Crystal record: W2VS5Te (Cm)

This crystal was modelled from W2MoS5Te (Cm; itself made from WS2 by substitution) by replacing Mo by V.

How was it computed?
Our DFT code relaxed the cell in r2SCAN+D3(BJ), with our DFT code's soft PAW datasets, plane waves to 500 eV, Gaussian smearing of 0.1 eV. That geometry also served for LDA (VASP). A copy was also relaxed with rVV10 (our DFT code).

Computing times, on virtual CPUs of a shared AMD EPYC server
Method | k-points | One run
r2SCAN+D3(BJ) (our DFT code) | 9×5×9 | 3.7 min on 4 CPUs
r2SCAN+D3(BJ) (VASP) | 9×5×9 | not given
rVV10 (our DFT code) | 9×5×9 | 1.9 min on 2 CPUs
LDA (VASP) | 9×5×9 | not given
MS1 (VASP) | 9×5×9 | not given
LAK (VASP) | 9×5×9 | not given
HSE06+D3(BJ) (our DFT code) | 9×5×9 | 5.2 min on 16 CPUs
PBEsol+DMFT (w2dynamics) | 10×6×10 | not given
One run is the wall time to compute the 9-atom cell from scratch, at fixed geometry with those k-points, plus any analysis of its bands, orbitals and charges, which differs between methods. DMFT's k-points and times are for primitive cells, which can have fewer atoms, and one run covers its bands and all the iterations of its loop.

r2SCAN+D3(BJ) tends to overstate a metal's moments. The formation energy's elemental references include the S8 molecule. The density of states is a broadened average over interpolated bands, and can be 20% or more from the value at the Fermi level itself. Bulk W2VS5Te was computed with parallel spins. At its relaxed geometry under rVV10, one antiparallel start ends within 15 meV per magnetic atom, so the true order is left open. That test may not hold for r2SCAN+D3(BJ), which finds much larger moments.

What does the calculation predict?
Method | Formation energy (eV/atom) | Spin moment per atom (μB) | Volume per atom (Å³) | Density of states at E_F (states/eV per atom)
r2SCAN+D3(BJ) | −0.863 | 0.09 | 19.30 | 0.15
rVV10 | −0.760 | 0.06 | 19.97 | 0.32
LDA | n/a | 0.00 | n/a | 0.43

It has no band gap in r2SCAN+D3(BJ), and the states at the Fermi level are mainly W d and V d. Dynamical mean-field theory (PBEsol+DMFT in w2dynamics; U = 4.9 eV and J = 0.64 eV on V d; a static U of 3 eV on S p and 2 eV on Te p) describes the paramagnet at 600 K. Such results depend on U and J, and some true Mott insulators stay metals. The paramagnet is a Fermi liquid. It has a mass enhancement of 1.3 and no large unscreened d moment.

Where are the atoms?
The crystal is monoclinic, Cm (No. 8), with a = 15.674 Å, b = 3.232 Å, c = 7.470 Å, β = 113.4°. Its sites are S 2a (0.6103, 0, 0.990), 2a (0.9464, 0, 0.638), 2a (0.8309, 0, 0.895), 2a (0.2775, 0, 0.310), 2a (0.1728, 0, 0.568); V 2a (0.6748, 0, 0.340); Te 2a (0.4924, 0, 0.271); W 2a (0.3368, 0, 0.660), 2a (0.9956, 0, 0.984).